Crystal record: Ta2NbSn2 (P4/mbm)

Ta2NbSn2 was derived from Nb3Si2 (P4/mbm) by replacing 66.7% of the Nb by Ta in an ordered pattern, then replacing Si by Sn.

PBEsol: plane-wave DFT (our DFT code), gave the structure
HSE06: hybrid DFT (our DFT code), relaxed for itself
PET-OMAD-S: machine-learned potential, relaxed for itself
r2SCAN: meta-GGA DFT (our DFT code), relaxed for itself

Computing times, on virtual CPUs of a shared AMD EPYC server
Method | k-points | One run
PBEsol (our DFT code) | 5×5×10 | 35 s on 1 CPU
r2SCAN (our DFT code) | 5×5×10 | 40 s on 1 CPU
MS-PBEl (VASP) | 5×5×10 | not given
HISS (our DFT code) | 5×5×10 | 45 s on 8 CPUs
HSE06 (our DFT code) | 5×5×10 | 39 s on 8 CPUs
PET-OMAD-S | n/a | 1.2 s on 1 CPU
One run is the wall time to compute the 10-atom cell from scratch, at fixed geometry with those k-points, plus any analysis of its bands, orbitals and charges, which differs between methods.

A machine-learned potential finds that this structure, once disturbed, distorts and gains at least 51 meV per atom. HSE06 tends to make a metal's bands too wide and its moments too large, so a GGA is often nearer to measurement. The density of states is a broadened average over interpolated bands, and can be 20% or more from the value at the Fermi level itself.

Formation energy (eV/atom): PBEsol gives 0.173, HSE06 gives 0.158, PET-OMAD-S gives 0.151, r2SCAN gives 0.214
Volume per atom (Å³): PBEsol gives 19.34, HSE06 gives 19.53, PET-OMAD-S gives 19.32, r2SCAN gives 19.69
Density of states at E_F (states/eV per atom): PBEsol gives 0.63, HSE06 gives 0.50, r2SCAN gives 0.61
Highest phonon at Γ (cm⁻¹): PBEsol gives 245, HSE06 gives 256, PET-OMAD-S gives 253, r2SCAN gives 248

It has no band gap in PBEsol, and the states at the Fermi level are mainly Ta d and Nb d. It has none in HISS or HSE06 either.

At 0 K, PBEsol finds it unstable against strain, though PBEsol in the program VASP finds no imaginary vibration at the zone centre. In PBEsol it is unstable against its elements.

{"space_group": "P4/mbm (No. 127)", "abc_angstrom": [7.297, 7.297, 3.631], "angles": [90, 90, 90], "sites": [["Sn", "4g", 0.1435, 0.3565, 0], ["Nb", "2a", 0, 0, 0], ["Ta", "4h", 0.345, 0.155, 0.5]]}